Ca2Pd (P-62m)

The starting structure is a calculated one from the Open Quantum Materials Database.

How was it computed?
The geometry is from r2SCAN (our DFT code, 500 eV cutoff) under symmetry constraints. Values from PBEsol (our DFT code) and the machine-learned potential PET-OMat-S follow a separate relaxation.

Computing times, on virtual CPUs of a shared AMD EPYC server
Method | k-points | One run
r2SCAN (our DFT code) | 5×5×7 | 94 s on 1 CPU
r2SCAN (VASP) | 5×5×7 | not given
PBEsol (our DFT code) | 5×5×7 | 42 s on 1 CPU
r2SCAN+SOC (our DFT code) | 5×5×7 | 85 s on 2 CPUs
PET-OMat-S | n/a | under 1 s on 1 CPU
One run is the wall time to compute the 9-atom cell from scratch, at fixed geometry with those k-points, plus any analysis of its bands, orbitals and charges, which differs between methods.

The density of states is a broadened average over interpolated bands, and can be 20% or more from the value at the Fermi level itself.

What does the calculation predict?
Formation energy (eV/atom): r2SCAN gives −0.507, PBEsol gives −0.488, PET-OMat-S gives −0.519
Volume per atom (Å³): r2SCAN gives 26.92, PBEsol gives 25.93, PET-OMat-S gives 27.53
Bulk modulus (GPa): PBEsol gives 42, PET-OMat-S gives 37
Density of states at E_F (states/eV per atom): r2SCAN gives 0.50, PBEsol gives 0.48
Shear modulus (GPa): PBEsol gives 18, PET-OMat-S gives 15
Debye temperature from elasticity (K): PBEsol gives 238, PET-OMat-S gives 219
Highest phonon at Γ (cm⁻¹): PBEsol gives 239, PET-OMat-S gives 225

It has no band gap in r2SCAN.

What is known of its stability?
At 0 K, PBEsol finds no imaginary vibration at the zone centre.

Where are the atoms?
Hexagonal, P-62m (No. 189), with a = 7.923 Å, c = 4.457 Å
Ca 3f (0, 0.4114, 0), 3g (0, 0.7425, 1/2)
Pd 1a (0, 0, 0), 2d (1/3, 2/3, 1/2)